Relaxed structures: InAl4N5

In InAl4N5, every N atom was replaced by P or Sb. Each began in the structure of InAl4N5, and the atoms and the lattice relaxed within its symmetry.

InAl4P5 (Imm2), relaxed in PBEsol:
{"group": "Imm2", "cell": {"a": 3.923, "b": 19.618, "c": 5.543}, "sites": [["Al", "4d", 0, 0.1032, 0.0006], ["Al", "4d", 0, 0.2974, 0.9989], ["In", "2b", 0, 0.5, 0.9997], ["P", "2a", 0, 0, 0.7822], ["P", "4d", 0, 0.2, 0.7435], ["P", "4d", 0, 0.3934, 0.7411]]}
